CsAgBiCl6 (C2)

The starting structure is a calculated one from the Alexandria database (agm005073511).

How was it computed?
We optimised the atoms and lattice with plane-wave r2SCAN in our DFT code, keeping the symmetry. For comparison we relaxed it with PBEsol (our DFT code), the machine-learned potential SevenNet-0 and r2SCAN+rVV10 (our DFT code).

Computing times, on virtual CPUs of a shared Intel Xeon server
Method | k-points | One run
r2SCAN (our DFT code) | 5×5×4 | 2.8 min on 1 CPU
r2SCAN (GPAW) | 5×5×4 | not given
PBEsol (our DFT code) | 5×5×4 | 93 s on 1 CPU
r2SCAN+rVV10 (our DFT code) | 5×5×4 | 94 s on 1 CPU
HSE06 (our DFT code) | 5×5×4 | 3 min on 4 CPUs
HSEsol (our DFT code) | 5×5×4 | 2.6 min on 4 CPUs
SevenNet-0 | n/a | under 1 s on 1 CPU
One run is the wall time to compute the 9-atom cell from scratch, at fixed geometry with those k-points, plus any analysis of its bands, orbitals and charges, which differs between methods.

The density of states is a broadened average over interpolated bands, and can be 20% or more from the value at the Fermi level itself. A review of the runs doubts the density of states, as the average over energy may be far from the value at the Fermi level itself, and can even change the other way.

Where are the atoms?
data_CsAgBiCl6
_symmetry_space_group_name_H-M 'C2'
_symmetry_Int_Tables_number 5
_cell_length_a 7.209
_cell_length_b 11.805
_cell_length_c 7.676
_cell_angle_alpha 90
_cell_angle_beta 93.58
_cell_angle_gamma 90
loop_
_atom_site_label
_atom_site_fract_x
_atom_site_fract_y
_atom_site_fract_z
Cl1 0.3824 0.0318 0.2957
Cl2 0.1717 0.2046 0.7239
Cl3 0.3219 0.3273 0.3256
Ag1 0 0.6806 0.5
Cs1 0 0.9985 0
Bi1 0 0.3408 0.5

What is known of its stability?
At 0 K, PBEsol finds almost no stiffness against one strain.

What does the calculation predict?
Property | r2SCAN | PBEsol | SevenNet-0 | r2SCAN+rVV10
Formation energy (eV/atom) | −1.201 | −1.060 | −1.154 | −1.235
Volume per atom (Å³) | 36.22 | 35.01 | 38.30 | 34.69
Bulk modulus (GPa) | n/a | n/a | 12 | n/a
Density of states at E_F (states/eV per atom) | 0.61 | 0.60 | n/a | 0.60
Highest phonon at Γ (cm⁻¹) | n/a | 254 | 243 | n/a

It has no band gap in r2SCAN, and the states at the Fermi level are mainly Cl p and Ag d. It has none in HSE06 or HSEsol either.